Crystal record: LuIn2BiTe4 (P2/m)

LuIn2BiTe4 was derived from LaIn2BiTe4 (P2/m) by replacing La by Lu.

The geometry is from r2SCAN (VASP, 500 eV cutoff) under symmetry constraints. Values from PBEsol (GPAW), the machine-learned potential PET-OMat-S and N12 (VASP) follow a separate relaxation.

Computing times, on virtual CPUs of a shared Intel Xeon server
Method | k-points | One run
r2SCAN (VASP) | 4×6×3 | not given
r2SCAN (GPAW) | 4×6×3 | 8.9 min on 8 CPUs
PBEsol (GPAW) | 4×6×3 | 3.2 min on 2 CPUs
N12 (VASP) | 4×6×3 | not given
rSCAN (GPAW) | 4×6×3 | 8.4 min on 2 CPUs
HSE06 (VASP) | 2×3×2 | not given
PET-OMat-S | n/a | under 1 s on 1 CPU
One run is the wall time to compute the 8-atom cell from scratch, at fixed geometry with those k-points, plus any analysis of its bands, orbitals and charges, which differs between methods.

N12 is a nonseparable gradient functional of the Minnesota family, fitted to molecules and solids.

{"space_group": "P2/m (No. 10)", "abc_angstrom": [7.768, 4.441, 8.235], "angles": [90, 108.03, 90], "sites": [["In", "1f", 0, 0.5, 0.5], ["In", "1g", 0.5, 0, 0.5], ["Te", "2m", 0.7532, 0, 0.2275], ["Te", "2n", 0.2302, 0.5, 0.2201], ["Lu", "1a", 0, 0, 0], ["Bi", "1e", 0.5, 0.5, 0]]}

Lu has 6 Te at 3.07 Å; In has 6 Te at 3.31 to 3.41 Å; Bi has 6 Te at 3.17 Å.

At 0 K, PBEsol finds no imaginary vibration at the zone centre.

Property | r2SCAN | PBEsol | PET-OMat-S | N12
Formation energy (eV/atom) | −0.670 | −0.528 | −0.590 | −0.472
Volume per atom (Å³) | 33.77 | 31.88 | 34.30 | 32.96
Bulk modulus (GPa) | 32 | 36 | 28 | 31
Shear modulus (GPa) | 20 | 20 | 17 | 17
Debye temperature from elasticity (K) | 173 | 174 | 161 | 161
Highest TO phonon at Γ (cm⁻¹) | n/a | 128 | 123 | n/a

It has no band gap in r2SCAN. The hybrid CAM-B3LYP in the program VASP has no result, as it failed a test of convergence.